Relaxed structures: CaNiSn

A uniaxial stress strained CaNiSn along [001]. Positive strain is tensile. The atoms and the rest of the lattice relaxed, so that the only stress is the imposed one.

CaNiSn (P4/nmm), relaxed in r2SCAN (VASP):
{"group": "P4/nmm", "origin": 2, "cell": {"a": 4.45, "c": 6.804}, "sites": [["Ca", "2c", 0.25, 0.25, 0.6893], ["Ni", "2a", 0.25, 0.75, 0], ["Sn", "2c", 0.25, 0.25, 0.1919]]}

CaNiSn (P4/nmm), -2% uniaxial strain along [001], relaxed in r2SCAN (VASP):
{"group": "P4/nmm", "origin": 2, "cell": {"a": 4.471, "c": 6.668}, "sites": [["Ca", "2c", 0.25, 0.25, 0.6887], ["Ni", "2a", 0.25, 0.75, 0], ["Sn", "2c", 0.25, 0.25, 0.1929]]}

CaNiSn (P4/nmm), -2% uniaxial strain along [001], relaxed in PBEsol (VASP):
{"group": "P4/nmm", "origin": 2, "cell": {"a": 4.427, "c": 6.615}, "sites": [["Ca", "2c", 0.25, 0.25, 0.6881], ["Ni", "2a", 0.25, 0.75, 0], ["Sn", "2c", 0.25, 0.25, 0.1947]]}

CaNiSn (P4/nmm), -1% uniaxial strain along [001], relaxed in r2SCAN (VASP):
{"group": "P4/nmm", "origin": 2, "cell": {"a": 4.46, "c": 6.736}, "sites": [["Ca", "2c", 0.25, 0.25, 0.689], ["Ni", "2a", 0.25, 0.75, 0], ["Sn", "2c", 0.25, 0.25, 0.1925]]}

CaNiSn (P4/nmm), -1% uniaxial strain along [001], relaxed in PBEsol (VASP):
{"group": "P4/nmm", "origin": 2, "cell": {"a": 4.416, "c": 6.683}, "sites": [["Ca", "2c", 0.25, 0.25, 0.6882], ["Ni", "2a", 0.25, 0.75, 0], ["Sn", "2c", 0.25, 0.25, 0.1942]]}

CaNiSn (P4/nmm), +1% uniaxial strain along [001], relaxed in r2SCAN (VASP):
{"group": "P4/nmm", "origin": 2, "cell": {"a": 4.44, "c": 6.872}, "sites": [["Ca", "2c", 0.25, 0.25, 0.6897], ["Ni", "2a", 0.25, 0.75, 0], ["Sn", "2c", 0.25, 0.25, 0.1912]]}

CaNiSn (P4/nmm), +1% uniaxial strain along [001], relaxed in PBEsol (VASP):
{"group": "P4/nmm", "origin": 2, "cell": {"a": 4.395, "c": 6.818}, "sites": [["Ca", "2c", 0.25, 0.25, 0.6886], ["Ni", "2a", 0.25, 0.75, 0], ["Sn", "2c", 0.25, 0.25, 0.1929]]}

CaNiSn (P4/nmm), +2% uniaxial strain along [001], relaxed in r2SCAN (VASP):
{"group": "P4/nmm", "origin": 2, "cell": {"a": 4.431, "c": 6.94}, "sites": [["Ca", "2c", 0.25, 0.25, 0.6902], ["Ni", "2a", 0.25, 0.75, 0], ["Sn", "2c", 0.25, 0.25, 0.1904]]}

CaNiSn (P4/nmm), +2% uniaxial strain along [001], relaxed in PBEsol (VASP):
{"group": "P4/nmm", "origin": 2, "cell": {"a": 4.385, "c": 6.885}, "sites": [["Ca", "2c", 0.25, 0.25, 0.6889], ["Ni", "2a", 0.25, 0.75, 0], ["Sn", "2c", 0.25, 0.25, 0.1922]]}

CaNiSn (P4/nmm), +2% uniaxial strain along [001], other dimensions held, relaxed in r2SCAN (VASP):
{"group": "P4/nmm", "origin": 2, "cell": {"a": 4.45, "c": 6.94}, "sites": [["Ca", "2c", 0.25, 0.25, 0.6909], ["Ni", "2a", 0.25, 0.75, 0], ["Sn", "2c", 0.25, 0.25, 0.1895]]}

CaNiSn (P4/nmm), +2% uniaxial strain along [001], other dimensions held, relaxed in PBEsol (VASP):
{"group": "P4/nmm", "origin": 2, "cell": {"a": 4.405, "c": 6.885}, "sites": [["Ca", "2c", 0.25, 0.25, 0.6898], ["Ni", "2a", 0.25, 0.75, 0], ["Sn", "2c", 0.25, 0.25, 0.1913]]}
